Relaxed structures from a DFT study of Zn on Sb's site in Sb2Se3 (Pnma)

They can include metastable forms and reference structures, such as a clean host or a free molecule. Learned potentials proposed many of the starting structures, and made any amorphous part.

A periodic cell (Sb23Se36Zn, charge -1), relaxed in r2SCAN+rVV10:
60
Lattice="0 0 -11.609 0 -11.9659 0 -12.0115 0 0" pbc="T T T"
Sb -4.235 -8.942 -11.16
Sb -4.286 -4.962 -11.192
Sb -4.24 -0.976 -11.16
Se -10.346 -8.797 -11.073
Se -10.372 -1.248 -11.085
Se -10.506 -5.031 -10.92
Zn -11.196 -10.989 -10.333
Se -6.639 -8.961 -10.137
Se -6.649 -4.977 -10.102
Se -6.644 -0.997 -10.14
Sb -11.706 -7.04 -9.679
Sb -11.713 -2.998 -9.689
Se -3.475 -6.966 -9.353
Se -3.473 -2.972 -9.358
Se -3.491 -10.954 -9.346
Se -9.831 -10.981 -8.192
Se -9.586 -6.983 -7.998
Se -9.594 -3.011 -8.016
Sb -5.683 -10.927 -7.814
Sb -5.653 -6.929 -7.788
Sb -5.649 -2.96 -7.79
Se -0.79 -8.972 -7.204
Se -0.752 -4.985 -7.157
Se -0.793 -1.002 -7.203
Se -4.487 -8.942 -6.439
Se -4.471 -4.941 -6.425
Se -4.492 -0.938 -6.438
Sb -10.372 -9.058 -6.329
Sb -10.372 -0.953 -6.347
Sb -10.355 -5.012 -6.186
Sb -1.787 -7.025 -5.318
Sb -1.79 -2.931 -5.31
Se -7.572 -10.998 -5.203
Sb -1.805 -10.958 -5.241
Se -7.553 -7.011 -5.193
Se -7.55 -3.018 -5.193
Se -11.417 -10.97 -4.248
Se -11.421 -7.007 -4.243
Se -11.431 -2.975 -4.227
Sb -6.359 -9 -3.87
Sb -6.357 -1.019 -3.871
Sb -6.402 -5.009 -3.8
Se -2.565 -4.978 -3.474
Se -2.548 -9.012 -3.4
Se -2.546 -0.939 -3.395
Se -8.516 -8.974 -2.273
Se -8.585 -4.989 -2.266
Se -8.516 -0.996 -2.27
Sb -0.386 -4.978 -2.025
Sb -0.313 -8.94 -1.914
Sb -0.298 -1.013 -1.936
Se -5.34 -10.961 -1.518
Se -5.34 -6.963 -1.516
Se -5.349 -2.995 -1.523
Se -1.536 -6.968 -0.569
Se -1.529 -2.973 -0.589
Sb -7.708 -10.969 -0.466
Sb -7.745 -7.003 -0.469
Sb -7.75 -2.973 -0.466
Se -1.252 -10.96 -0.293

A periodic cell (Sb23Se36Zn, charge +1), relaxed in r2SCAN+rVV10:
60
Lattice="0 0 -11.609 0 -11.9659 0 -12.0115 0 0" pbc="T T T"
Sb -4.271 -4.946 -11.178
Sb -4.252 -8.949 -11.108
Sb -4.246 -0.981 -11.113
Se -10.607 -5.155 -10.963
Se -10.444 -1.214 -11.037
Se -11.609 -9.755 -10.807
Se -6.627 -4.973 -10.072
Se -6.638 -0.969 -10.095
Se -6.616 -8.961 -10.048
Sb -11.782 -3.057 -9.82
Sb -0.011 -6.939 -9.502
Zn -11.205 -11.593 -9.311
Se -3.419 -10.947 -9.341
Se -3.444 -6.96 -9.336
Se -3.449 -2.955 -9.344
Se -9.641 -7.09 -8.236
Se -9.517 -3.032 -8.177
Se -9.305 -10.859 -8.025
Sb -5.603 -10.922 -7.776
Sb -5.624 -6.925 -7.736
Sb -5.614 -2.939 -7.738
Se -0.515 -0.813 -7.534
Se -0.692 -5.009 -7.388
Se -0.686 -8.951 -7.215
Sb -10.239 -4.967 -6.463
Se -4.463 -8.922 -6.379
Se -4.452 -4.925 -6.382
Sb -10.193 -1.005 -6.365
Se -4.438 -0.951 -6.38
Sb -10.231 -8.984 -6.295
Sb -1.735 -6.979 -5.481
Sb -1.705 -10.96 -5.406
Se -7.583 -6.99 -5.211
Se -7.553 -2.995 -5.177
Sb -1.779 -2.933 -5.157
Se -7.513 -10.995 -5.13
Se -11.303 -2.956 -4.413
Se -11.328 -10.98 -4.334
Se -11.406 -6.89 -4.312
Sb -6.432 -8.972 -3.781
Sb -6.423 -4.999 -3.807
Sb -6.324 -1.016 -3.807
Se -2.482 -8.99 -3.618
Se -2.504 -4.873 -3.525
Se -2.422 -0.9 -3.414
Sb -0.211 -8.771 -2.358
Se -8.603 -8.937 -2.204
Se -8.58 -4.983 -2.212
Se -8.5 -0.988 -2.222
Sb -0.115 -0.996 -1.966
Sb -0.3 -4.924 -1.942
Se -5.399 -10.932 -1.493
Se -5.382 -6.947 -1.454
Se -5.345 -2.993 -1.473
Se -1.528 -6.936 -0.778
Se -1.248 -10.737 -0.597
Se -1.501 -2.895 -0.629
Sb -7.761 -10.95 -0.422
Sb -7.754 -6.928 -0.399
Sb -7.733 -2.961 -0.404

A periodic cell (Sb23Se36Zn, atomic moments summing to 0.7 μB), relaxed in r2SCAN+rVV10:
60
Lattice="0 0 -11.609 0 -11.9659 0 -12.0115 0 0" pbc="T T T"
Sb -4.271 -4.918 -11.158
Sb -4.266 -8.92 -11.125
Sb -4.254 -0.943 -11.134
Se -10.54 -5.188 -11.02
Se -10.506 -1.169 -11.007
Se -11.1 -9.419 -10.819
Se -6.636 -8.934 -10.06
Se -6.641 -4.95 -10.075
Se -6.645 -0.953 -10.091
Sb -11.711 -3.115 -9.766
Sb -11.836 -7.141 -9.6
Zn -11.143 -11.414 -9.371
Se -3.445 -10.925 -9.343
Se -3.464 -6.941 -9.336
Se -3.462 -2.933 -9.339
Se -9.583 -7.076 -8.147
Se -9.507 -3.063 -8.132
Se -9.259 -10.897 -7.958
Sb -5.629 -10.905 -7.781
Sb -5.641 -6.915 -7.769
Sb -5.636 -2.918 -7.759
Se -0.483 -0.769 -7.592
Se -0.691 -4.993 -7.288
Se -0.643 -8.972 -7.24
Se -4.479 -8.903 -6.404
Se -4.475 -4.908 -6.403
Sb -10.199 -1.013 -6.358
Se -4.459 -0.931 -6.399
Sb -10.282 -4.986 -6.337
Sb -10.224 -9 -6.245
Sb -1.719 -6.998 -5.494
Sb -1.709 -11.001 -5.416
Sb -1.762 -3.013 -5.293
Se -7.577 -6.979 -5.181
Se -7.553 -2.97 -5.16
Se -7.501 -10.974 -5.104
Se -11.33 -2.97 -4.419
Se -11.345 -11.013 -4.34
Se -11.413 -6.945 -4.295
Sb -6.411 -8.95 -3.761
Sb -6.406 -4.981 -3.811
Sb -6.326 -1 -3.781
Se -2.533 -9.021 -3.64
Se -2.52 -4.905 -3.581
Se -2.467 -0.976 -3.515
Se -8.597 -8.933 -2.206
Sb -0.353 -8.915 -2.203
Se -8.568 -4.956 -2.225
Se -8.52 -0.97 -2.222
Sb -0.331 -4.959 -2
Sb -0.267 -0.988 -1.955
Se -5.408 -10.92 -1.47
Se -5.39 -6.926 -1.453
Se -5.364 -2.976 -1.466
Se -1.566 -6.959 -0.76
Se -1.403 -10.907 -0.642
Se -1.531 -2.953 -0.617
Sb -7.786 -10.933 -0.416
Sb -7.774 -6.911 -0.406
Sb -7.757 -2.939 -0.404

A periodic cell (Sb23Se36Zn, charge -1), relaxed in r2SCAN+rVV10:
60
Lattice="0 0 -11.609 0 -11.9659 0 -12.0115 0 0" pbc="T T T"
Sb -4.278 -8.989 -11.299
Sb -4.287 -0.936 -11.31
Sb -4.277 -4.953 -11.101
Se -10.517 -5.03 -10.955
Se -10.465 -9.001 -10.945
Se -10.476 -1.064 -10.942
Se -6.665 -9.09 -10.25
Se -6.707 -0.791 -10.334
Se -6.647 -4.975 -10.049
Sb -11.663 -11.007 -9.618
Sb -11.706 -7.029 -9.621
Sb -11.721 -3.027 -9.62
Se -3.459 -10.962 -9.429
Se -3.471 -6.983 -9.367
Se -3.515 -2.929 -9.363
Se -9.546 -3.011 -8.051
Se -9.497 -10.983 -8.039
Se -9.533 -6.992 -8.046
Sb -5.585 -10.936 -7.821
Sb -5.636 -6.978 -7.842
Sb -5.668 -2.947 -7.791
Se -0.651 -8.983 -7.271
Se -0.655 -4.989 -7.271
Se -0.653 -0.988 -7.275
Se -4.463 -8.951 -6.425
Se -4.552 -4.942 -6.439
Se -4.471 -0.956 -6.414
Sb -10.268 -8.992 -6.236
Sb -10.274 -5.006 -6.235
Sb -10.272 -1.019 -6.239
Sb -1.756 -6.969 -5.358
Sb -1.757 -2.972 -5.356
Sb -1.752 -10.951 -5.341
Se -7.563 -10.986 -5.152
Se -7.615 -2.982 -5.158
Se -7.612 -7.046 -5.138
Se -11.372 -10.972 -4.3
Se -11.38 -6.98 -4.314
Se -11.38 -2.998 -4.314
Sb -6.506 -5.016 -3.784
Sb -6.439 -1.01 -3.763
Sb -6.427 -9.018 -3.729
Se -2.472 -8.952 -3.535
Se -2.53 -4.974 -3.548
Se -2.466 -0.995 -3.536
Se -8.614 -4.99 -2.199
Se -8.523 -0.875 -2.096
Se -8.487 -9.155 -2.041
Sb -0.29 -8.928 -1.982
Sb -0.358 -4.955 -1.982
Sb -0.285 -0.98 -1.98
Se -5.041 -10.946 -1.678
Se -5.4 -6.956 -1.493
Se -5.4 -3.005 -1.501
Zn -7.281 -11.035 -0.742
Se -1.434 -10.934 -0.613
Se -1.54 -6.95 -0.637
Se -1.541 -2.948 -0.637
Sb -7.76 -7.085 -0.38
Sb -7.774 -2.911 -0.415

A periodic cell (Sb23Se36Zn, charge +1), relaxed in r2SCAN+rVV10:
60
Lattice="0 0 -11.609 0 -11.9659 0 -12.0115 0 0" pbc="T T T"
Sb -4.284 -9.147 -11.357
Sb -4.291 -1.115 -11.292
Sb -4.287 -5.124 -11.171
Se -10.501 -8.884 -10.953
Se -10.481 -4.971 -11.01
Se -10.449 -1.01 -10.995
Se -6.694 -9.162 -10.223
Se -6.762 -5.08 -10.173
Se -6.666 -1.064 -10.131
Sb -11.623 -10.943 -9.625
Sb -11.699 -6.931 -9.601
Sb -11.643 -2.977 -9.639
Se -3.489 -11.061 -9.432
Se -3.578 -7.041 -9.382
Se -3.532 -3.114 -9.4
Se -9.464 -10.919 -8.057
Se -9.489 -2.963 -8.062
Sb -5.678 -10.99 -7.98
Se -9.516 -6.921 -8.049
Sb -5.688 -3.149 -7.859
Sb -5.658 -7.066 -7.709
Se -0.637 -8.917 -7.316
Se -0.638 -0.939 -7.316
Se -0.626 -4.902 -7.244
Se -4.443 -1.074 -6.556
Se -4.485 -9.054 -6.456
Se -4.509 -5.047 -6.405
Sb -10.278 -8.914 -6.251
Sb -10.272 -0.948 -6.269
Sb -10.246 -4.951 -6.239
Sb -1.732 -10.883 -5.357
Sb -1.732 -6.895 -5.358
Sb -1.686 -2.908 -5.34
Se -7.521 -11.219 -5.097
Se -7.519 -7.144 -5.091
Se -7.558 -3.046 -5.067
Se -11.374 -10.913 -4.335
Se -11.359 -6.922 -4.329
Se -11.329 -2.929 -4.279
Sb -5.948 -1.144 -4.27
Sb -6.267 -9.209 -3.805
Sb -6.367 -5.114 -3.77
Se -2.478 -8.904 -3.552
Se -2.521 -4.913 -3.555
Se -2.456 -0.91 -3.545
Se -8.683 -9.045 -2.515
Se -8.563 -5.114 -2.221
Sb -0.368 -4.895 -1.979
Sb -0.331 -8.871 -1.921
Sb -0.303 -0.899 -1.929
Se -5.24 -11.058 -1.55
Se -5.42 -7.125 -1.546
Se -5.45 -3.057 -1.494
Se -9.164 -11.111 -1.408
Se -1.497 -10.853 -0.581
Se -1.563 -6.873 -0.609
Se -1.552 -2.894 -0.625
Sb -7.837 -7.24 -0.54
Sb -7.742 -3.269 -0.302
Zn -7.184 -11.142 -0.078

A periodic cell (Sb23Se36Zn, charge +1), relaxed in r2SCAN+rVV10:
60
Lattice="0 0 -11.609 0 -11.9659 0 -12.0115 0 0" pbc="T T T"
Sb -4.283 -8.94 -11.168
Sb -4.283 -4.95 -11.187
Sb -4.248 -0.953 -11.219
Se -10.442 -8.719 -11.084
Se -10.53 -4.842 -10.916
Se -6.605 -0.971 -10.155
Zn -11.922 -10.442 -10.112
Se -6.662 -8.94 -10.108
Se -6.658 -4.945 -10.135
Se -10.389 -0.371 -10.037
Sb -11.736 -6.91 -9.741
Se -3.48 -10.954 -9.391
Se -3.478 -6.938 -9.376
Se -3.434 -2.952 -9.398
Sb -11.673 -2.922 -9.256
Se -9.247 -11.462 -8.121
Se -9.52 -7 -8.127
Se -0.589 -9.39 -7.901
Se -9.473 -3.094 -7.907
Sb -5.648 -10.923 -7.831
Sb -5.638 -6.929 -7.801
Sb -5.585 -2.942 -7.792
Se -0.652 -4.943 -7.278
Se -0.607 -1.081 -7.12
Sb -10.365 -9.182 -6.628
Se -4.497 -8.925 -6.451
Se -4.454 -4.929 -6.421
Se -4.465 -0.925 -6.408
Sb -10.253 -5.247 -6.212
Sb -10.222 -1.163 -6.017
Sb -1.717 -3.044 -5.448
Sb -1.784 -10.986 -5.297
Se -7.624 -10.981 -5.239
Sb -1.863 -7.053 -5.209
Se -7.576 -6.974 -5.216
Se -7.545 -3.014 -5.202
Se -11.35 -7.264 -4.587
Se -11.373 -10.965 -4.343
Se -11.424 -3.063 -4.157
Sb -6.435 -8.982 -3.852
Sb -6.39 -5.018 -3.807
Sb -6.468 -0.993 -3.84
Se -2.531 -9.017 -3.453
Se -2.419 -5.129 -3.524
Se -2.5 -0.925 -3.513
Se -8.581 -8.962 -2.273
Se -8.578 -4.964 -2.261
Sb -0.251 -1.063 -2.194
Se -8.631 -0.976 -2.224
Sb -0.27 -8.918 -1.84
Sb -0.229 -5.008 -1.818
Se -5.375 -6.965 -1.552
Se -5.379 -10.934 -1.527
Se -5.408 -2.966 -1.532
Se -1.456 -2.972 -0.713
Se -1.576 -6.956 -0.552
Se -1.378 -10.901 -0.473
Sb -7.765 -6.991 -0.482
Sb -7.747 -10.966 -0.448
Sb -7.771 -3.012 -0.437

A periodic cell (Sb23Se36Zn, charge +1), relaxed in r2SCAN+rVV10:
60
Lattice="0 0 -11.609 0 -11.9659 0 -12.0115 0 0" pbc="T T T"
Sb -4.276 -5.012 -11.19
Sb -4.206 -8.995 -11.062
Sb -4.269 -1.022 -11.113
Se -10.554 -5.01 -10.973
Se -10.485 -1.077 -11.046
Se -0.335 -9.748 -10.638
Se -6.595 -9.022 -10.055
Se -6.628 -5.021 -10.082
Se -6.662 -1.022 -10.08
Sb -11.749 -2.969 -9.78
Zn -11.36 -11.475 -9.353
Sb -11.81 -6.766 -9.362
Se -3.461 -3.006 -9.352
Se -3.459 -11.015 -9.308
Se -3.429 -7.004 -9.335
Se -9.478 -7.03 -8.224
Se -9.468 -2.934 -8.178
Se -9.386 -10.8 -8.11
Sb -5.648 -10.975 -7.765
Sb -5.612 -6.973 -7.741
Sb -5.61 -2.988 -7.737
Se -0.519 -0.783 -7.508
Se -0.599 -4.997 -7.439
Se -0.636 -8.889 -7.223
Se -4.469 -8.977 -6.384
Se -4.43 -4.98 -6.398
Sb -10.165 -4.784 -6.392
Se -4.459 -0.997 -6.379
Sb -10.168 -0.872 -6.378
Sb -10.185 -8.948 -6.315
Sb -1.668 -10.93 -5.436
Sb -1.714 -6.974 -5.434
Se -7.556 -7.027 -5.198
Se -7.539 -3.063 -5.165
Sb -1.782 -2.878 -5.186
Se -7.53 -11.036 -5.129
Se -11.273 -2.948 -4.528
Se -11.293 -10.935 -4.383
Se -11.387 -6.88 -4.253
Sb -6.419 -9.02 -3.788
Sb -6.381 -5.054 -3.807
Sb -6.33 -1.046 -3.782
Se -2.475 -8.942 -3.628
Se -2.493 -4.821 -3.547
Se -2.386 -0.899 -3.483
Sb -0.215 -8.711 -2.312
Se -8.59 -8.986 -2.193
Se -8.547 -5.043 -2.216
Se -8.513 -1.049 -2.225
Sb -0.305 -4.865 -1.963
Sb -0.081 -0.98 -1.833
Se -5.397 -10.991 -1.506
Se -5.35 -3.039 -1.476
Se -5.383 -7.023 -1.446
Se -1.466 -10.866 -0.775
Se -1.497 -6.863 -0.789
Se -1.524 -2.86 -0.605
Sb -7.748 -11.026 -0.417
Sb -7.757 -7.005 -0.388
Sb -7.732 -3.042 -0.412

A periodic cell (Sb23Se36Zn, atomic moments summing to 0.7 μB), relaxed in r2SCAN+rVV10:
60
Lattice="0 0 -11.609 0 -11.9659 0 -12.0115 0 0" pbc="T T T"
Sb -4.195 -8.974 -11.157
Sb -4.24 -4.991 -11.188
Se -10.298 -8.794 -11.104
Se -10.326 -1.242 -11.102
Sb -4.207 -1.01 -11.149
Se -10.464 -5.018 -10.933
Zn -11.152 -10.982 -10.351
Se -6.592 -8.991 -10.134
Se -6.602 -5.004 -10.102
Se -6.605 -1.024 -10.13
Sb -11.679 -7.037 -9.717
Sb -11.7 -2.989 -9.727
Se -3.431 -10.984 -9.351
Se -3.421 -6.996 -9.361
Se -3.418 -3.001 -9.36
Se -9.799 -10.985 -8.212
Se -9.548 -6.991 -8.03
Se -9.563 -3.011 -8.042
Sb -5.628 -10.961 -7.817
Sb -5.601 -6.962 -7.785
Sb -5.597 -2.99 -7.784
Se -0.764 -8.979 -7.225
Se -0.725 -4.996 -7.181
Se -0.77 -1.009 -7.219
Sb -10.346 -9.046 -6.358
Se -4.431 -8.975 -6.441
Se -4.415 -4.972 -6.427
Se -4.435 -0.969 -6.435
Sb -10.349 -0.948 -6.374
Sb -10.325 -4.995 -6.232
Sb -1.76 -10.976 -5.257
Sb -1.741 -7.034 -5.331
Sb -1.74 -2.949 -5.321
Se -7.534 -11.031 -5.213
Se -7.508 -7.043 -5.204
Se -7.506 -3.053 -5.207
Se -11.363 -10.987 -4.257
Se -11.37 -7.029 -4.25
Se -11.371 -2.984 -4.237
Sb -6.322 -9.033 -3.881
Sb -6.317 -1.052 -3.878
Sb -6.354 -5.038 -3.814
Se -2.513 -4.999 -3.478
Se -2.512 -9.03 -3.413
Se -2.503 -0.965 -3.407
Se -8.478 -9 -2.28
Se -8.537 -5.014 -2.273
Se -8.479 -1.026 -2.282
Sb -0.331 -5.013 -2.044
Sb -0.293 -8.974 -1.943
Sb -0.273 -1.041 -1.946
Se -5.286 -10.994 -1.538
Se -5.278 -6.992 -1.535
Se -5.295 -3.026 -1.539
Se -1.489 -6.992 -0.585
Se -1.487 -3.002 -0.603
Sb -7.653 -11.003 -0.491
Sb -7.675 -7.029 -0.484
Sb -7.692 -3.006 -0.484
Se -1.209 -10.986 -0.299

A periodic cell (Sb23Se36Zn, charge -1), relaxed in r2SCAN+rVV10:
60
Lattice="0 0 -11.609 0 -11.9659 0 -12.0115 0 0" pbc="T T T"
Se -10.42 -8.875 -11.064
Sb -4.216 -8.941 -11.125
Sb -4.249 -4.957 -11.147
Se -10.444 -1.199 -11.08
Sb -4.215 -0.971 -11.131
Se -10.494 -5.039 -10.878
Se -6.621 -8.967 -10.092
Se -6.62 -4.979 -10.058
Se -6.618 -0.992 -10.095
Zn -10.634 -11.021 -10.015
Sb -11.664 -7.063 -9.592
Sb -11.668 -3.008 -9.593
Se -3.454 -10.953 -9.318
Se -3.446 -6.965 -9.313
Se -3.439 -2.973 -9.318
Se -9.524 -7.029 -7.972
Se -9.525 -2.995 -7.988
Se -9.475 -10.992 -7.926
Sb -5.645 -10.93 -7.786
Sb -5.625 -6.933 -7.768
Sb -5.616 -2.96 -7.766
Se -0.661 -9.024 -7.206
Se -0.656 -4.997 -7.223
Se -0.662 -0.974 -7.207
Se -4.46 -8.941 -6.411
Se -4.457 -4.945 -6.392
Se -4.458 -0.947 -6.406
Sb -10.287 -9.018 -6.183
Sb -10.298 -5.024 -6.162
Sb -10.287 -1.02 -6.199
Sb -1.741 -7.032 -5.353
Sb -1.751 -10.976 -5.291
Sb -1.742 -2.947 -5.349
Se -7.489 -11 -5.117
Se -7.521 -7.019 -5.147
Se -7.521 -3.018 -5.148
Se -11.386 -6.987 -4.257
Se -11.391 -10.986 -4.213
Se -11.393 -3.02 -4.246
Sb -6.306 -8.994 -3.802
Sb -6.383 -5.016 -3.765
Sb -6.304 -1.037 -3.806
Se -2.538 -8.978 -3.487
Se -2.532 -4.989 -3.511
Se -2.534 -1 -3.48
Se -8.481 -8.977 -2.23
Se -8.561 -4.987 -2.217
Se -8.483 -1.004 -2.229
Sb -0.4 -4.977 -1.974
Sb -0.377 -8.986 -1.898
Sb -0.359 -0.97 -1.916
Se -5.3 -10.961 -1.475
Se -5.333 -6.96 -1.457
Se -5.329 -3.003 -1.461
Se -1.538 -2.979 -0.563
Se -1.431 -10.969 -0.451
Se -1.548 -6.974 -0.548
Sb -7.682 -10.976 -0.442
Sb -7.736 -7.001 -0.414
Sb -7.732 -2.977 -0.412

A periodic cell (Sb23Se36Zn, charge -1), relaxed in r2SCAN+rVV10:
60
Lattice="0 0 -11.609 0 -11.9659 0 -12.0115 0 0" pbc="T T T"
Sb -4.292 -4.923 -11.171
Sb -4.259 -0.933 -11.15
Se -10.479 -8.935 -11.11
Sb -4.262 -8.912 -11.136
Se -10.505 -1.219 -11.129
Se -10.532 -5.081 -10.922
Se -6.67 -8.94 -10.115
Se -6.662 -4.954 -10.084
Se -6.664 -0.965 -10.123
Zn -10.603 -11.062 -10.019
Sb -11.688 -7.111 -9.622
Sb -11.692 -3.045 -9.619
Se -3.501 -10.928 -9.342
Se -3.487 -6.94 -9.336
Se -3.48 -2.95 -9.344
Se -9.541 -7.077 -8.018
Se -9.543 -3.029 -8.034
Se -9.451 -11.038 -7.941
Sb -5.698 -10.908 -7.795
Sb -5.671 -6.906 -7.793
Sb -5.66 -2.938 -7.794
Se -0.669 -9.074 -7.265
Se -0.667 -5.04 -7.29
Se -0.668 -1.007 -7.265
Se -4.501 -8.913 -6.442
Se -4.495 -4.919 -6.424
Se -4.494 -0.926 -6.438
Sb -10.307 -9.059 -6.215
Sb -10.318 -5.071 -6.207
Sb -10.304 -1.071 -6.227
Sb -1.765 -11.021 -5.365
Sb -1.765 -7.082 -5.415
Sb -1.763 -2.995 -5.41
Se -7.554 -6.994 -5.171
Se -7.556 -2.992 -5.173
Se -7.505 -10.975 -5.135
Se -11.416 -11.027 -4.26
Se -11.409 -7.027 -4.316
Se -11.416 -3.063 -4.301
Sb -6.33 -8.961 -3.821
Sb -6.415 -4.99 -3.783
Sb -6.33 -1.02 -3.824
Se -2.567 -9.011 -3.562
Se -2.559 -5.031 -3.58
Se -2.564 -1.05 -3.556
Se -8.516 -8.948 -2.265
Se -8.516 -0.98 -2.259
Se -8.598 -4.963 -2.247
Sb -0.443 -5.015 -2.016
Sb -0.413 -1.006 -1.962
Sb -0.429 -9.021 -1.944
Se -5.337 -10.936 -1.501
Se -5.379 -6.931 -1.484
Se -5.369 -2.979 -1.489
Se -1.595 -7.008 -0.597
Se -1.585 -3.023 -0.613
Se -1.513 -11.006 -0.533
Sb -7.725 -10.937 -0.479
Sb -7.78 -6.968 -0.441
Sb -7.774 -2.945 -0.435

A periodic cell (Sb47Se72Zn, charge -1), relaxed in r2SCAN+rVV10:
120
Lattice="0 11.9659 11.609 0 11.9659 -11.609 -12.0115 0 11.609" pbc="T T T"
Se -0.732 10.959 -7.27
Se -0.728 14.964 -7.284
Sb -1.75 9.023 -5.393
Sb -1.768 12.97 -5.37
Sb -6.31 10.954 -3.822
Se -2.55 6.972 -3.501
Se -2.547 10.978 -3.532
Se -2.549 14.962 -3.531
Se -8.485 10.965 -2.262
Sb -0.365 7.015 -1.993
Sb -0.377 10.985 -1.993
Sb -0.374 14.943 -1.999
Sb -0.36 18.903 -1.997
Sb -0.287 3.024 -1.891
Se -5.324 8.969 -1.507
Se -5.33 12.967 -1.491
Se -5.328 16.962 -1.505
Se -1.522 5.003 -0.584
Se -1.525 8.997 -0.594
Se -1.531 12.972 -0.591
Se -1.526 16.931 -0.598
Se -1.52 20.912 -0.592
Sb -7.707 12.963 -0.451
Sb -7.72 8.994 -0.446
Sb -4.256 6.996 0.444
Sb -4.242 10.967 0.447
Sb -4.243 14.975 0.449
Sb -4.259 18.947 0.443
Se -10.37 10.749 0.527
Zn -11.186 12.958 1.309
Se -6.631 6.985 1.51
Se -6.637 10.978 1.486
Se -6.637 14.955 1.486
Se -3.477 4.999 2.266
Se -3.471 8.986 2.268
Se -3.483 12.968 2.262
Se -3.47 16.952 2.266
Se -3.476 20.938 2.264
Se -9.749 12.957 3.403
Se -9.515 8.962 3.572
Se -9.507 16.956 3.567
Sb -5.649 5.013 3.826
Sb -5.64 8.992 3.839
Sb -5.646 12.971 3.841
Sb -5.638 16.949 3.839
Sb -5.649 20.929 3.822
Se -0.664 7.012 4.384
Se -0.628 10.978 4.37
Se -0.632 14.954 4.38
Se -0.675 18.91 4.398
Se -4.477 3.004 5.176
Se -4.458 7.004 5.192
Sb -10.316 11.027 5.249
Se -4.46 10.983 5.203
Se -4.457 14.952 5.203
Se -4.461 18.932 5.193
Se -4.476 22.933 5.174
Sb -10.317 14.892 5.25
Sb -10.295 7.018 5.417
Sb -10.285 18.91 5.405
Sb -1.742 4.934 6.207
Sb -1.736 8.973 6.348
Se -7.522 4.997 6.449
Se -7.547 8.985 6.44
Se -7.572 12.965 6.427
Sb -1.731 12.965 6.382
Se -7.544 16.944 6.44
Sb -1.742 16.96 6.355
Se -7.519 20.932 6.448
Se -7.508 0.998 6.455
Se -11.403 8.996 7.327
Se -11.407 12.963 7.302
Se -11.392 16.937 7.311
Se -11.363 4.978 7.393
Sb -6.313 3.001 7.787
Sb -6.355 6.996 7.809
Sb -6.379 10.979 7.79
Sb -6.376 14.944 7.792
Sb -6.353 18.926 7.809
Se -2.537 6.988 8.096
Se -2.516 11.011 8.19
Se -2.523 14.906 8.194
Se -8.486 2.995 9.347
Se -8.529 6.99 9.368
Se -8.534 10.978 9.384
Se -8.535 14.95 9.382
Se -8.529 18.938 9.366
Sb -0.281 10.925 9.715
Se -5.359 8.981 10.131
Se -5.355 12.966 10.13
Se -5.358 16.951 10.133
Sb -7.725 4.963 11.165
Sb -7.741 8.967 11.18
Sb -7.734 12.963 11.187
Sb -7.742 16.955 11.179
Se -1.242 12.957 11.32
Se -10.372 3.198 12.135
Sb -4.243 10.982 12.078
Sb -4.241 14.962 12.081
Se -10.469 7.027 12.269
Se -10.461 10.988 12.282
Se -10.458 14.95 12.282
Se -10.467 18.9 12.27
Se -6.633 6.982 13.12
Se -6.627 10.967 13.129
Se -6.627 14.968 13.129
Sb -11.656 4.997 13.541
Sb -11.666 20.926 13.54
Sb -11.643 9.004 13.638
Sb -11.642 16.928 13.636
Sb -11.644 12.97 13.655
Se -3.48 12.967 13.887
Se -9.482 8.969 15.212
Se -9.471 12.967 15.217
Se -9.492 16.965 15.225
Sb -5.664 12.972 15.425
Sb -10.263 10.967 17.017
Sb -10.267 14.957 17.026
Se -11.358 8.981 18.993
Se -11.335 12.961 18.982
